CsPt2S3 (R-3m)

This crystal was built from KPt2S3 (R-3m) by replacing K by Cs.

Method
r2SCAN: meta-GGA DFT (VASP), gave the structure
HSE06@PBE: hybrid DFT (GPAW), at the r2SCAN geometry
PBEsol: plane-wave DFT (GPAW), relaxed for itself
MACE-MPA-0: machine-learned potential, relaxed for itself

Computing times, on virtual CPUs of a shared Intel Xeon server
Method | k-points | One run
r2SCAN (VASP) | 5×5×5 | not given
r2SCAN (GPAW) | 5×5×5 | 18 min on 8 CPUs
PBEsol (GPAW) | 5×5×5 | 2.5 min on 4 CPUs
rSCAN (VASP) | 5×5×5 | not given
HSE06@PBE (GPAW) | 3×3×3 | 6.6 min on 4 CPUs
MACE-MPA-0 | n/a | under 1 s on 1 CPU
One run is the wall time to compute the 12-atom cell from scratch, at fixed geometry with those k-points, plus any analysis of its bands, orbitals and charges, which differs between methods.

Spin-orbit coupling is left out of the properties listed below, though the crystal holds Pt. The formation energy's elemental references include the S8 molecule.

Structure
data_CsPt2S3
_symmetry_space_group_name_H-M 'R-3m'
_symmetry_Int_Tables_number 166
_cell_length_a 7.113
_cell_length_b 7.113
_cell_length_c 21.376
_cell_angle_alpha 90
_cell_angle_beta 90
_cell_angle_gamma 120
loop_
_atom_site_label
_atom_site_fract_x
_atom_site_fract_y
_atom_site_fract_z
S1 0.1626 0.3253 0.112
Cs1 0 0 0.3054
Pt1 0 0 0.5
Pt2 0 0.5 0.5

Stability
At 0 K, MACE-MPA-0 finds no imaginary vibration at the zone centre.

Properties
Property | Method and value
Band gap (eV) | r2SCAN gives 1.46, HSE06@PBE gives 2.20, PBEsol gives 1.25
Formation energy (eV/atom) | r2SCAN gives −0.847, PBEsol gives −0.743, MACE-MPA-0 gives −0.714
Volume per atom (Å³) | r2SCAN gives 26.02, PBEsol gives 25.28, MACE-MPA-0 gives 27.59
Bulk modulus (GPa) | MACE-MPA-0 gives 34
Harmonic-mean electron mass (m_e) | r2SCAN gives 0.526
Harmonic-mean hole mass (m_e) | r2SCAN gives 1.34

In r2SCAN the gap is nearly direct; the valence edge is mainly Pt d and S p; the conduction edge is mainly Pt d and S p.